Relaxed structures: MgSc2SnO6

In MgSc2SnO6, every Mg atom was replaced by Zn or Cd. Each began in the structure of MgSc2SnO6, and the atoms and the lattice relaxed within its symmetry.

MgSc2SnO6 (R3), relaxed in PBEsol (VASP):
{"group": "R3", "cell": {"a": 5.296, "c": 14.179}, "sites": [["Mg", "3a", 0, 0, 0.0002], ["O", "9b", 0.0011, 0.7031, 0.6051], ["O", "9b", 0.007, 0.3049, 0.1056], ["Sc", "3a", 0, 0, 0.2135], ["Sc", "3a", 0, 0, 0.7122], ["Sn", "3a", 0, 0, 0.5035]]}

MgSc2SnO6 (R3), relaxed in LDA (SIESTA):
{"group": "R3", "cell": {"a": 5.271, "c": 14.036}, "sites": [["Mg", "3a", 0, 0, 0.9992], ["O", "9b", 0.0031, 0.3004, 0.1056], ["O", "9b", 0.0367, 0.6683, 0.2726], ["Sc", "3a", 0, 0, 0.214], ["Sc", "3a", 0, 0, 0.7121], ["Sn", "3a", 0, 0, 0.502]]}

CdSc2SnO6 (R3), relaxed in LDA (SIESTA):
{"group": "R3", "cell": {"a": 5.387, "c": 14.308}, "sites": [["Cd", "3a", 0, 0, 0.0148], ["O", "9b", 0.0055, 0.3149, 0.8889], ["O", "9b", 0.0297, 0.6279, 0.06], ["Sc", "3a", 0, 0, 0.2873], ["Sc", "3a", 0, 0, 0.7923], ["Sn", "3a", 0, 0, 0.4972]]}

CdSc2SnO6 (R3), held on the lattice of MgSc2SnO6, relaxed in PBEsol (VASP):
{"group": "R3", "cell": {"a": 5.296, "c": 14.179}, "sites": [["Cd", "3a", 0, 0, 0.0139], ["O", "9b", 0.0019, 0.3143, 0.8894], ["O", "9b", 0.0294, 0.6277, 0.0599], ["Sc", "3a", 0, 0, 0.287], ["Sc", "3a", 0, 0, 0.7931], ["Sn", "3a", 0, 0, 0.4962]]}

CdSc2SnO6 (R3), held on the lattice of MgSc2SnO6, relaxed in r2SCAN (VASP):
{"group": "R3", "cell": {"a": 5.303, "c": 14.219}, "sites": [["Cd", "3a", 0, 0, 0.987], ["O", "9b", 0, 0.3147, 0.1107], ["O", "9b", 0.0678, 0.7044, 0.2729], ["Sc", "3a", 0, 0, 0.2068], ["Sc", "3a", 0, 0, 0.713], ["Sn", "3a", 0, 0, 0.5043]]}
